Cu2AlB2 (Cmmm)

Cu2AlB2 was built from Fe2AlB2 (Cmmm) by replacing Fe by Cu.

Structure relaxed by PBE in the program VASP. Relaxed separately: the machine-learned potential SevenNet-l3i5.

Computing times, on virtual CPUs of a shared server
Method | k-points | One run
PBE (VASP) | 13×13×13 | 3.9 min on 1 CPU
SevenNet-l3i5 | n/a | under 1 s on 1 CPU
One run is the wall time to compute the 5-atom cell from scratch, at fixed geometry with those k-points, plus any analysis of its bands, orbitals and charges, which differs between methods.

The cell's proportions changed by 31% as it relaxed. A machine-learned potential finds that this structure, once disturbed, distorts and gains at least 31 meV per atom. The density of states is a broadened average over interpolated bands, and can be 20% or more from the value at the Fermi level itself.

The crystal is orthorhombic (Cmmm). Its primitive cell in POSCAR format:
Cu2AlB2
1.0
0 -3.4392 0
0 0 -3.0897
5.0574 0 -1.5449
B Al Cu
2 1 2
Direct
0 0.221 0.558
0 0.779 0.442
0 0 0
0.5 0.3693 0.2614
0.5 0.6307 0.7386

Property | Method and value
Formation energy (eV/atom) | PBE gives 0.185, SevenNet-l3i5 gives 0.105
Volume per atom (Å³) | PBE gives 10.75, SevenNet-l3i5 gives 10.41
Bulk modulus (GPa) | SevenNet-l3i5 gives 172
Density of states at E_F (states/eV per atom) | PBE gives 0.30

It has no band gap in PBE.

At 0 K, SevenNet-l3i5 finds it unstable, with imaginary vibration in a supercell of 40 atoms (down to 85i cm⁻¹). In PBE it is unstable against its elements.